Trigonal Ti2TaNbCo8 from first principles

Ti2TaNbCo8 was built from TiWCo4 (P-6m2; itself made from NbCo2 by substitution) by replacing 50% of the W by Ta in an ordered pattern, then replacing W by Nb.

GPAW relaxed the cell in PBE, with GPAW's PBE PAW data sets, plane waves to 650 eV, Gaussian smearing of 0.1 eV. A copy was also relaxed with the machine-learned potential PET-OMat-S.

Computing times, on virtual CPUs of a shared server
Method | k-points | One run
PBE (GPAW) | 8×8×5 | 13 min on 8 CPUs
PET-OMat-S | n/a | under 1 s on 1 CPU
One run is the wall time to compute the 12-atom cell from scratch, at fixed geometry with those k-points, plus any analysis of its bands, orbitals and charges, which differs between methods.

The density of states is a broadened average over interpolated bands, and can be 20% or more from the value at the Fermi level itself. The spins were started parallel, and another order may lie lower.

The crystal is trigonal (P3m1). Its primitive cell in POSCAR format:
Ti2TaNbCo8
1.0
4.7457 0 0
-2.3729 4.1099 0
0 0 7.6987
Ti Co Ta Nb
2 8 1 1
Direct
0.3333 0.6667 0.3177
0.3333 0.6667 0.6835
0.6667 0.3333 0.2493
0.6667 0.3333 0.7497
0.4968 0.5032 0.0003
0.4968 0.9935 0.0003
0.0065 0.5032 0.0003
0.8357 0.1643 0.4994
0.8357 0.6714 0.4994
0.3286 0.1643 0.4994
0 0 0.1868
0 0 0.8137

At 0 K, PET-OMat-S finds no imaginary vibration in a supercell of 48 atoms.

Property | PBE | PET-OMat-S
Formation energy (eV/atom) | −0.252 | −0.253
Spin moment per atom (μB) | 0.32 | n/a
Volume per atom (Å³) | 12.51 | 12.42
Bulk modulus (GPa) | n/a | 188
Density of states within 0.4 eV of E_F (states/eV per atom) | 1.46 | n/a

It has no band gap in PBE, and the states at the Fermi level are mainly Co d.